Relaxed structures: HfTe

In HfTe, every Hf atom was replaced by Ti, Zr or Sn. Each began in the structure of HfTe, and the atoms and the lattice relaxed within its symmetry.

HfTe (I41md), relaxed in PBEsol (GPAW):
{"group": "I4_1md", "cell": {"a": 3.756, "c": 12.911}, "sites": [["Hf", "4a", 0, 0, 0.7502], ["Te", "4a", 0, 0, 0.3332]]}

HfTe (I41md), relaxed in BLYP (Quantum ESPRESSO):
{"group": "I4_1md", "cell": {"a": 3.874, "c": 13.454}, "sites": [["Hf", "4a", 0, 0, 0.7499], ["Te", "4a", 0, 0, 0.3335]]}

HfTe (I41md), relaxed in revTPSS (VASP):
{"group": "I4_1md", "cell": {"a": 3.767, "c": 12.884}, "sites": [["Hf", "4a", 0, 0, 0.7504], ["Te", "4a", 0, 0, 0.333]]}

HfTe (I41md), relaxed in SCAN+rVV10 (VASP):
{"group": "I4_1md", "cell": {"a": 3.753, "c": 12.926}, "sites": [["Hf", "4a", 0, 0, 0.7501], ["Te", "4a", 0, 0, 0.3333]]}

HfTe (I41md), relaxed in SCAN0 (VASP):
{"group": "I4_1md", "cell": {"a": 3.739, "c": 12.909}, "sites": [["Hf", "4a", 0, 0, 0.7501], ["Te", "4a", 0, 0, 0.3333]]}

HfTe (I41md), relaxed in LDA (SIESTA):
{"group": "I4_1md", "cell": {"a": 3.739, "c": 12.797}, "sites": [["Hf", "4a", 0, 0, 0.7504], ["Te", "4a", 0, 0, 0.333]]}

TiTe (I41md), relaxed in r2SCAN (VASP):
{"group": "I4_1md", "cell": {"a": 3.655, "c": 12.727}, "sites": [["Te", "4a", 0, 0, 0.3337], ["Ti", "4a", 0, 0, 0.7497]]}

TiTe (I41md), relaxed in PBEsol (GPAW):
{"group": "I4_1md", "cell": {"a": 3.611, "c": 12.481}, "sites": [["Te", "4a", 0, 0, 0.3335], ["Ti", "4a", 0, 0, 0.7499]]}

TiTe (I41md), relaxed in SCAN+rVV10 (VASP):
{"group": "I4_1md", "cell": {"a": 3.628, "c": 12.542}, "sites": [["Te", "4a", 0, 0, 0.3335], ["Ti", "4a", 0, 0, 0.7499]]}

TiTe (I41md), relaxed in LDA (SIESTA):
{"group": "I4_1md", "cell": {"a": 3.608, "c": 12.472}, "sites": [["Te", "4a", 0, 0, 0.3335], ["Ti", "4a", 0, 0, 0.7499]]}

ZrTe (I41md), relaxed in PBEsol (GPAW):
{"group": "I4_1md", "cell": {"a": 3.781, "c": 13.029}, "sites": [["Te", "4a", 0, 0, 0.3332], ["Zr", "4a", 0, 0, 0.7502]]}

ZrTe (I41md), relaxed in SCAN+rVV10 (VASP):
{"group": "I4_1md", "cell": {"a": 3.811, "c": 13.149}, "sites": [["Te", "4a", 0, 0, 0.3332], ["Zr", "4a", 0, 0, 0.7501]]}

ZrTe (I41md), relaxed in SCAN0 (VASP):
{"group": "I4_1md", "cell": {"a": 3.797, "c": 13.112}, "sites": [["Te", "4a", 0, 0, 0.3332], ["Zr", "4a", 0, 0, 0.7502]]}

ZrTe (I41md), relaxed in LDA (SIESTA):
{"group": "I4_1md", "cell": {"a": 3.782, "c": 12.999}, "sites": [["Te", "4a", 0, 0, 0.3331], ["Zr", "4a", 0, 0, 0.7503]]}

SnTe (I41md), unstable to distortion according to a learned potential, relaxed in r2SCAN (VASP):
{"group": "I4_1md", "cell": {"a": 4.181, "c": 15.135}, "sites": [["Sn", "4a", 0, 0, 0.7497], ["Te", "4a", 0, 0, 0.3337]]}

SnTe (I41md), unstable to distortion according to a learned potential, relaxed in PBEsol (GPAW):
{"group": "I4_1md", "cell": {"a": 4.093, "c": 14.83}, "sites": [["Sn", "4a", 0, 0, 0.7494], ["Te", "4a", 0, 0, 0.334]]}

SnTe (I41md), unstable to distortion according to a learned potential, relaxed in BLYP (Quantum ESPRESSO):
{"group": "I4_1md", "cell": {"a": 4.278, "c": 16.124}, "sites": [["Sn", "4a", 0, 0, 0.7512], ["Te", "4a", 0, 0, 0.3322]]}

SnTe (I41md), unstable to distortion according to a learned potential, relaxed in revTPSS (VASP):
{"group": "I4_1md", "cell": {"a": 4.169, "c": 14.735}, "sites": [["Sn", "4a", 0, 0, 0.7494], ["Te", "4a", 0, 0, 0.334]]}

SnTe (I41md), unstable to distortion according to a learned potential, relaxed in SCAN+rVV10 (VASP):
{"group": "I4_1md", "cell": {"a": 4.16, "c": 14.818}, "sites": [["Sn", "4a", 0, 0, 0.7494], ["Te", "4a", 0, 0, 0.334]]}

SnTe (I41md), unstable to distortion according to a learned potential, relaxed in LDA (SIESTA):
{"group": "I4_1md", "cell": {"a": 4.12, "c": 14.688}, "sites": [["Sn", "4a", 0, 0, 0.7493], ["Te", "4a", 0, 0, 0.3341]]}

TiTe (I41md), held on the lattice of HfTe, relaxed in r2SCAN (VASP):
{"group": "I4_1md", "cell": {"a": 3.784, "c": 13.072}, "sites": [["Te", "4a", 0, 0, 0.3336], ["Ti", "4a", 0, 0, 0.7498]]}

TiTe (I41md), held on the lattice of HfTe, relaxed in PBEsol (GPAW):
{"group": "I4_1md", "cell": {"a": 3.756, "c": 12.911}, "sites": [["Te", "4a", 0, 0, 0.3335], ["Ti", "4a", 0, 0, 0.7499]]}

TiTe (I41md), held on the lattice of HfTe, relaxed in SCAN+rVV10 (VASP):
{"group": "I4_1md", "cell": {"a": 3.753, "c": 12.925}, "sites": [["Te", "4a", 0, 0, 0.3335], ["Ti", "4a", 0, 0, 0.7499]]}

TiTe (I41md), held on the lattice of HfTe, relaxed in LDA (SIESTA):
{"group": "I4_1md", "cell": {"a": 3.739, "c": 12.798}, "sites": [["Te", "4a", 0, 0, 0.3334], ["Ti", "4a", 0, 0, 0.75]]}
